Trigonal SrGaAl2Si from first principles

The starting structure is that of SrAl2Si2 (P-3m1), with 1/2 of the Si replaced by Ga in one ordered arrangement.

r2SCAN: meta-GGA DFT (our DFT code), gave the structure
PBE: plane-wave DFT (our DFT code), relaxed for itself
PET-MAD-S 1.6: machine-learned potential, relaxed for itself
PBEsol+D3(BJ): plane-wave DFT (GPAW), relaxed for itself

Computing times, on virtual CPUs of a shared Intel Xeon (Granite Rapids) server
Method | k-points | One run
r2SCAN (our DFT code) | 8×8×2 | 26 s on 1 CPU
r2SCAN (VASP) | 8×8×2 | not given
PBE (our DFT code) | 8×8×2 | 16 s on 1 CPU
PBEsol+D3(BJ) (GPAW) | 8×8×2 | not given
r2SCAN+SOC (our DFT code) | 8×8×2 | 6.7 min on 1 CPU
PET-MAD-S 1.6 | n/a | under 1 s on 1 CPU
One run is the wall time to compute the 10-atom cell from scratch, at fixed geometry with those k-points, plus any analysis of its bands, orbitals and charges, which differs between methods.

The density of states is a broadened average over interpolated bands, and can be 20% or more from the value at the Fermi level itself.

Trigonal, P-3m1 (No. 164), with a = 4.167 Å, c = 15.452 Å
Al 2d (1/3, 2/3, 0.1902), 2d (2/3, 1/3, 0.3009)
Si 2d (2/3, 1/3, 0.1355)
Ga 2d (1/3, 2/3, 0.3620)
Sr 1a (0, 0, 0), 1b (0, 0, 1/2)

Formation energy (eV/atom): r2SCAN gives −0.286, PBE gives −0.231, PET-MAD-S 1.6 gives −0.284, PBEsol+D3(BJ) gives −0.215
Volume per atom (Å³): r2SCAN gives 23.23, PBE gives 23.54, PET-MAD-S 1.6 gives 23.25, PBEsol+D3(BJ) gives 22.09
Bulk modulus (GPa): PBE gives 51, PET-MAD-S 1.6 gives 54
Density of states at E_F (states/eV per atom): r2SCAN gives 0.29, PBE gives 0.31, PBEsol+D3(BJ) gives 0.30
Shear modulus (GPa): PBE gives 26, PET-MAD-S 1.6 gives 23
Debye temperature from elasticity (K): PBE gives 319, PET-MAD-S 1.6 gives 300
Highest phonon at Γ (cm⁻¹): PBE gives 346, PET-MAD-S 1.6 gives 353

It has no band gap in r2SCAN.

At 0 K, PBE finds no imaginary vibration at the zone centre.